Trigonal NaMgGa2Ge2 from first principles

This crystal was modelled from LiMgGa2Ge2 (P3m1; itself made from LiGaGe by substitution) by replacing Li by Na.

Method
GPAW relaxed the cell in PBEsol, with GPAW's PBE PAW data sets, plane waves to 550 eV, Gaussian smearing of 0.1 eV. A copy was also relaxed with the machine-learned potential PET-OMat-S.

Computing times, on virtual CPUs of a shared server
Method | k-points | One run
PBEsol (GPAW) | 10×10×6 | 78 s on 2 CPUs
PET-OMat-S | n/a | under 1 s on 1 CPU
One run is the wall time to compute the 6-atom cell from scratch, at fixed geometry with those k-points, plus any analysis of its bands, orbitals and charges, which differs between methods.

The density of states is a broadened average over interpolated bands, and can be 20% or more from the value at the Fermi level itself.

Structure
data_NaMgGa2Ge2
_symmetry_space_group_name_H-M 'P3m1'
_symmetry_Int_Tables_number 156
_cell_length_a 4.449
_cell_length_b 4.449
_cell_length_c 6.761
_cell_angle_alpha 90
_cell_angle_beta 90
_cell_angle_gamma 120
loop_
_atom_site_label
_atom_site_fract_x
_atom_site_fract_y
_atom_site_fract_z
Na1 0 0 0.75
Mg1 0 0 0.2493
Ga1 0.6667 0.3333 0.4488
Ga2 0.3333 0.6667 0.9564
Ge1 0.3333 0.6667 0.5398
Ge2 0.6667 0.3333 0.0557

Properties
Formation energy (eV/atom): PBEsol gives −0.112, PET-OMat-S gives −0.094
Volume per atom (Å³): PBEsol gives 19.32, PET-OMat-S gives 20.14
Bulk modulus (GPa): PET-OMat-S gives 45
Density of states at E_F (states/eV per atom): PBEsol gives 0.27

It has no band gap in PBEsol, and the states at the Fermi level are mainly Ga s, Ge p and Ga p.

Stability
At 0 K, PET-OMat-S finds no imaginary vibration in a supercell of 48 atoms.